Tetragonal Zr3ScFe2Pd2 from first principles

This crystal was built from Zr2FePd (P4/mmm) by replacing 25% of the Zr by Sc in an ordered pattern.

r2SCAN: meta-GGA DFT (our DFT code), gave the structure
PBEsol: plane-wave DFT (our DFT code), relaxed for itself
PET-OMat-S: machine-learned potential, relaxed for itself

Computing times, on virtual CPUs of a shared AMD EPYC server
Method | k-points | One run
r2SCAN (our DFT code) | 8×8×8 | 3 min on 1 CPU
PBEsol (our DFT code) | 8×8×8 | 2.4 min on 1 CPU
PET-OMat-S | n/a | under 1 s on 1 CPU
PBEsol+DMFT (w2dynamics) | 8×8×8 | not given
One run is the wall time to compute the 8-atom cell from scratch, at fixed geometry with those k-points, plus any analysis of its bands, orbitals and charges, which differs between methods. DMFT's k-points and times are for primitive cells, which can have fewer atoms, and one run covers its bands and all the iterations of its loop.

r2SCAN tends to overstate a metal's moments. Bulk Zr3ScFe2Pd2 was computed with parallel spins. At its relaxed geometry under PBEsol, one antiparallel start ends within 15 meV per magnetic atom, so the true order is left open. That test may not hold for r2SCAN, which finds much larger moments.

data_Zr3ScFe2Pd2
_symmetry_space_group_name_H-M 'I4mm'
_symmetry_Int_Tables_number 107
_cell_length_a 4.617
_cell_length_b 4.617
_cell_length_c 13.063
_cell_angle_alpha 90
_cell_angle_beta 90
_cell_angle_gamma 90
loop_
_atom_site_label
_atom_site_fract_x
_atom_site_fract_y
_atom_site_fract_z
Fe1 0 0.5 0.498
Sc1 0 0 0.1206
Zr1 0 0 0.6171
Zr2 0 0 0.3823
Zr3 0 0 0.8844
Pd1 0 0.5 0.2498

Formation energy (eV/atom): r2SCAN gives −0.407, PBEsol gives −0.465, PET-OMat-S gives −0.450
Spin moment per atom (μB): r2SCAN gives 0.22, PBEsol gives 0.14
Volume per atom (Å³): r2SCAN gives 17.40, PBEsol gives 16.58, PET-OMat-S gives 17.15
Bulk modulus (GPa): PBEsol gives 144, PET-OMat-S gives 123

It has no band gap in r2SCAN, and the states at the Fermi level are mainly Zr d and Fe d. OFR2 in the program VASP has no result, as it failed a test of convergence. Dynamical mean-field theory (PBEsol+DMFT in w2dynamics; U = 6.6 eV and J = 0.82 eV on Fe d; U = 5.1 eV and J = 0.7 eV on Pd d) describes the paramagnet at 600 K. Such results depend on U and J. The paramagnet is a metal whose quasiparticles are damped, so its mass enhancement is rough. It has a mass enhancement of 1.6 and no large unscreened d moment.

At 0 K, r2SCAN finds no imaginary vibration at the zone centre. Its r2SCAN energy of mixing from Zr2FePd and Sc2FePd in the P4/mmm structure is −14 meV/atom.